Relaxed structures: Li

The outermost plane of Li on both faces of a (11-20) film of Li was replaced by Sc, Y or Ag. The film has 5 atoms in its cell. They relaxed, at the in-plane lattice that an earlier step gave it.

A (11-20) film of Li, about 8 Å thick, relaxed in PBEsol (GPAW):
5
Lattice="-2.9674 1.7084 0 -1.7487 -3.4301 0 0 0 19.1466" pbc="T T F"
Li -2.358 -0.861 6.34
Li 0 0 8.004
Li -2.358 -0.861 9.573
Li 0 0 11.142
Li -2.358 -0.861 12.806

A (11-20) film of Li, about 8 Å thick, relaxed in LDA (VASP):
5
Lattice="-2.9674 1.7084 0 -1.7487 -3.4301 0 0 0 19.1466" pbc="T T F"
Li -2.358 -0.861 6.48
Li 0 0 8.067
Li -2.358 -0.861 9.573
Li 0 0 11.08
Li -2.358 -0.861 12.666

A (11-20) film of Li, about 8 Å thick, relaxed in PBE (CP2K):
5
Lattice="-2.9674 1.7084 0 -1.7487 -3.4301 0 0 0 19.1466" pbc="T T F"
Li -2.358 -0.861 6.294
Li 0 0 7.98
Li -2.358 -0.861 9.573
Li 0 0 11.166
Li -2.358 -0.861 12.852

A (11-20) film of Li, about 8 Å thick, with Sc for the outermost Li, relaxed in PBEsol (GPAW):
5
Lattice="-2.9674 1.7084 0 -1.7487 -3.4301 0 0 0 19.4077" pbc="T T F"
Sc -2.358 -0.861 6.441
Li 0 0 8.177
Li -2.358 -0.861 9.704
Li 0 0 11.231
Sc -2.358 -0.861 12.967

A (11-20) film of Li, about 8 Å thick, with Sc for the outermost Li, relaxed in LDA (VASP):
5
Lattice="-2.9674 1.7084 0 -1.7487 -3.4301 0 0 0 19.4077" pbc="T T F"
Sc -2.358 -0.861 6.542
Li 0 0 8.213
Li -2.358 -0.861 9.704
Li 0 0 11.195
Sc -2.358 -0.861 12.866

A (11-20) film of Li, about 8 Å thick, with Sc for the outermost Li, relaxed in r2SCAN (GPAW):
5
Lattice="-2.9674 1.7084 0 -1.7487 -3.4301 0 0 0 19.4077" pbc="T T F"
Sc -2.358 -0.861 6.379
Li 0 0 8.16
Li -2.358 -0.861 9.704
Li 0 0 11.248
Sc -2.358 -0.861 13.029

A (11-20) film of Li, about 8 Å thick, with Sc for the outermost Li, relaxed in PBE (CP2K):
5
Lattice="-2.9674 1.7084 0 -1.7487 -3.4301 0 0 0 19.4077" pbc="T T F"
Sc -2.358 -0.861 6.383
Li 0 0 8.173
Li -2.358 -0.861 9.704
Li 0 0 11.234
Sc -2.358 -0.861 13.025

A (11-20) film of Li, about 8 Å thick, with Y for the outermost Li, relaxed in PBEsol (GPAW):
5
Lattice="-2.9674 1.7084 0 -1.7487 -3.4301 0 0 0 19.4077" pbc="T T F"
Y -2.358 -0.861 6.2
Li 0 0 8.212
Li -2.358 -0.861 9.704
Li 0 0 11.196
Y -2.358 -0.861 13.207

A (11-20) film of Li, about 8 Å thick, with Y for the outermost Li, relaxed in LDA (VASP):
5
Lattice="-2.9674 1.7084 0 -1.7487 -3.4301 0 0 0 19.4077" pbc="T T F"
Y -2.358 -0.861 6.291
Li 0 0 8.248
Li -2.358 -0.861 9.704
Li 0 0 11.159
Y -2.358 -0.861 13.117

A (11-20) film of Li, about 8 Å thick, with Y for the outermost Li, relaxed in r2SCAN (GPAW):
5
Lattice="-2.9674 1.7084 0 -1.7487 -3.4301 0 0 0 19.4077" pbc="T T F"
Y -2.358 -0.861 6.131
Li 0 0 8.193
Li -2.358 -0.861 9.704
Li 0 0 11.215
Y -2.358 -0.861 13.277

A (11-20) film of Li, about 8 Å thick, with Y for the outermost Li, relaxed in PBE (CP2K):
5
Lattice="-2.9674 1.7084 0 -1.7487 -3.4301 0 0 0 19.4077" pbc="T T F"
Y -2.358 -0.861 6.13
Li 0 0 8.2
Li -2.358 -0.861 9.704
Li 0 0 11.208
Y -2.358 -0.861 13.277

A (11-20) film of Li, about 8 Å thick, with Ag for the outermost Li, relaxed in PBEsol (GPAW):
5
Lattice="-2.9674 1.7084 0 -1.7487 -3.4301 0 0 0 19.4077" pbc="T T F"
Ag -2.358 -0.861 7.078
Li 0 0 7.908
Li -2.358 -0.861 9.704
Li 0 0 11.499
Ag -2.358 -0.861 12.329

A (11-20) film of Li, about 8 Å thick, with Ag for the outermost Li, relaxed in LDA (VASP):
5
Lattice="-2.9674 1.7084 0 -1.7487 -3.4301 0 0 0 19.4077" pbc="T T F"
Ag -2.358 -0.861 7.19
Li 0 0 7.843
Li -2.358 -0.861 9.704
Li 0 0 11.564
Ag -2.358 -0.861 12.217

A (11-20) film of Li, about 8 Å thick, with Ag for the outermost Li, relaxed in r2SCAN (GPAW):
5
Lattice="-2.9674 1.7084 0 -1.7487 -3.4301 0 0 0 19.4077" pbc="T T F"
Ag -2.358 -0.861 7.043
Li 0 0 7.913
Li -2.358 -0.861 9.704
Li 0 0 11.495
Ag -2.358 -0.861 12.364

A (11-20) film of Li, about 8 Å thick, with Ag for the outermost Li, relaxed in PBE (CP2K):
5
Lattice="-2.9674 1.7084 0 -1.7487 -3.4301 0 0 0 19.4077" pbc="T T F"
Ag -2.358 -0.861 7.014
Li 0 0 7.942
Li -2.358 -0.861 9.704
Li 0 0 11.466
Ag -2.358 -0.861 12.394
